Relaxed structures: BiSbTe3

In a sheet of BiSbTe3, every Te atom was replaced by S or Se. Each began in the structure of BiSbTe3, and the atoms and the in-plane lattice relaxed within its symmetry.

A sheet of BiSbTe3, relaxed in PBEsol (VASP):
15
Lattice="4.2858 0 0 -2.1429 11.1654 0 0 0 20.4573" pbc="T T F"
Te 0 2.58 6.495
Te 0 9.831 6.513
Te 2.143 6.199 6.554
Bi 2.143 1.236 8.198
Sb 0 4.985 8.235
Sb 2.143 8.655 8.215
Te 2.143 3.742 10.187
Te 0 7.464 10.189
Te 2.143 11.123 10.215
Bi 0 2.463 12.215
Bi 2.143 6.229 12.236
Sb 0 9.929 12.205
Te 2.143 1.154 13.934
Te 2.143 8.776 13.915
Te 0 4.957 13.977

A sheet of BiSbS3, relaxed in PBEsol (VASP):
15
Lattice="3.9227 0 0 -1.9614 10.2174 0 0 0 19.6512" pbc="T T F"
S 0 2.405 6.529
S 1.961 5.679 6.597
S 0 8.946 6.561
Bi 1.961 1.137 7.961
Sb 0 4.558 8.001
Sb 1.961 7.902 7.992
S 0 0.018 9.785
S 1.961 3.399 9.791
S 0 6.801 9.791
Bi 0 2.247 11.636
Bi 1.961 5.703 11.642
Sb 0 9.103 11.618
S 1.961 8.073 13.047
S 1.961 1.012 13.085
S 0 4.539 13.117

A sheet of BiSbSe3, relaxed in PBEsol (VASP):
15
Lattice="4.0517 0 0 -2.0258 10.5459 0 0 0 19.9911" pbc="T T F"
Se 0 2.453 6.511
Se 0 9.261 6.534
Se 2.026 5.855 6.571
Bi 2.026 1.168 8.064
Sb 0 4.704 8.098
Sb 2.026 8.164 8.084
Se 2.026 3.523 9.955
Se 0 7.039 9.956
Se 2.026 10.529 9.965
Bi 0 2.325 11.874
Bi 2.026 5.888 11.886
Sb 0 9.389 11.861
Se 2.026 1.072 13.442
Se 2.026 8.311 13.413
Se 0 4.687 13.476
